Relaxed structures: MgZn2

One point defect at a time was put into MgZn2: Zn-on-Mg antisite; H interstitial. The perfect cell has 24 atoms. Its lattice was held, and the atoms relaxed.

A neutral Zn-on-Mg antisite in MgZn2 (Fd-3m), 24-atom cell, relaxed in r2SCAN (VASP):
{"group": "P-43m", "cell": {"a": 7.276}, "sites": [["Mg", "3c", 0, 0.5, 0.5], ["Mg", "4e", 0.2452, 0.2452, 0.2452], ["Zn", "1a", 0, 0, 0], ["Zn", "4e", 0.375, 0.375, 0.625], ["Zn", "12i", 0.1253, 0.1253, 0.6244]]}

A neutral Zn-on-Mg antisite in MgZn2 (Fd-3m), 24-atom cell, relaxed in PBE (VASP):
{"group": "P-43m", "cell": {"a": 7.379}, "sites": [["Mg", "3c", 0, 0.5, 0.5], ["Mg", "4e", 0.2449, 0.2449, 0.2449], ["Zn", "1a", 0, 0, 0], ["Zn", "4e", 0.3751, 0.3751, 0.6249], ["Zn", "12i", 0.1256, 0.1256, 0.6238]]}

A neutral H interstitial in MgZn2 (Fd-3m), 24-atom cell, relaxed in r2SCAN (VASP):
25
Lattice="0 7.2761 0 7.2761 0 0 0 0 -7.2761" pbc="T T T"
Zn 4.586 0.863 -6.388
Zn 6.368 2.724 -6.372
Zn 0.863 4.586 -6.388
Zn 2.724 6.368 -6.372
Mg 1.778 1.778 -5.469
H 3.2 3.2 -5.519
Mg 5.464 5.464 -5.462
Zn 6.357 0.889 -4.559
Zn 0.889 6.357 -4.559
Zn 4.602 2.704 -4.494
Zn 2.704 4.602 -4.494
Mg 3.633 0.009 -3.641
Mg 0.009 3.633 -3.641
Zn 0.923 0.923 -2.753
Zn 4.547 4.547 -2.761
Zn 2.722 2.722 -2.694
Zn 6.37 6.37 -2.722
Mg 5.463 1.808 -1.8
Mg 1.808 5.463 -1.8
Zn 2.733 0.918 -0.89
Zn 0.918 2.733 -0.89
Zn 6.338 4.515 -0.936
Zn 4.515 6.338 -0.936
Mg 3.641 3.641 -0.096
Mg 7.266 7.266 -0.01

A neutral H interstitial in MgZn2 (Fd-3m), 24-atom cell, relaxed in PBE (VASP):
25
Lattice="0 7.379 0 7.379 0 0 0 0 -7.379" pbc="T T T"
Zn 4.653 0.871 -6.475
Zn 6.455 2.763 -6.462
Zn 0.871 4.653 -6.475
Zn 2.763 6.455 -6.462
Mg 1.803 1.803 -5.551
H 3.24 3.24 -5.611
Mg 5.537 5.537 -5.54
Zn 6.45 0.903 -4.622
Zn 0.903 6.45 -4.622
Zn 4.675 2.743 -4.548
Zn 2.743 4.675 -4.548
Mg 3.683 0.015 -3.692
Mg 0.015 3.683 -3.692
Zn 0.935 0.935 -2.789
Zn 4.613 4.613 -2.801
Zn 6.461 6.461 -2.76
Zn 2.761 2.761 -2.738
Mg 5.544 1.833 -1.824
Mg 1.833 5.544 -1.824
Zn 2.772 0.929 -0.905
Zn 0.929 2.772 -0.905
Zn 6.428 4.577 -0.95
Zn 4.577 6.428 -0.95
Mg 3.69 3.69 -0.101
Mg 7.366 7.366 -0.01
